Crystal record: Hf4P2BrCl (Pmm2)

Hf4P2BrCl was built from Hf2PCl (Pmm2; itself made from TaS by substitution) by making a 1 + 1 superlattice of Cl and Br (001) planes ({10-10} on the underlying hexagonal axes).

How was it computed?
PBE: plane-wave DFT (Quantum ESPRESSO), gave the structure
PET-MAD-S 1.6: machine-learned potential, relaxed for itself
r2SCAN: meta-GGA DFT (VASP), at the PBE geometry

Computing times, on virtual CPUs of a shared server
Method | k-points | One run
PBE (Quantum ESPRESSO) | 10×10×3 | 1.7 min on 6 CPUs
r2SCAN (VASP) | 10×10×3 | not given
PET-MAD-S 1.6 | n/a | under 1 s on 1 CPU
One run is the wall time to compute the 8-atom cell from scratch, at fixed geometry with those k-points, plus any analysis of its bands, orbitals and charges, which differs between methods.

The density of states is a broadened average over interpolated bands, and can be 20% or more from the value at the Fermi level itself. The formation energy's elemental references include the Br2 molecule and orthorhombic P.

What does the calculation predict?
Property | PBE | PET-MAD-S 1.6 | r2SCAN
Formation energy (eV/atom) | −0.897 | −1.004 | n/a
Volume per atom (Å³) | 18.65 | 18.39 | n/a
Bulk modulus (GPa) | n/a | 113 | n/a
Density of states within 0.4 eV of E_F (states/eV per atom) | 0.21 | n/a | 0.16

It has no band gap in PBE, and the states at the Fermi level are mainly Hf d.

What is known of its stability?
At 0 K, PET-MAD-S 1.6 finds no imaginary vibration in a supercell of 64 atoms.

Where are the atoms?
data_Hf4P2BrCl
_symmetry_space_group_name_H-M 'Pmm2'
_symmetry_Int_Tables_number 25
_cell_length_a 3.458
_cell_length_b 3.611
_cell_length_c 11.947
_cell_angle_alpha 90
_cell_angle_beta 90
_cell_angle_gamma 90
loop_
_atom_site_label
_atom_site_fract_x
_atom_site_fract_y
_atom_site_fract_z
P1 0 0.5 0.5055
P2 0 0.5 0.9947
Br1 0.5 0.5 0.2489
Cl1 0.5 0.5 0.7499
Hf1 0 0 0.35
Hf2 0 0 0.8382
Hf3 0.5 0 0.0667
Hf4 0.5 0 0.5793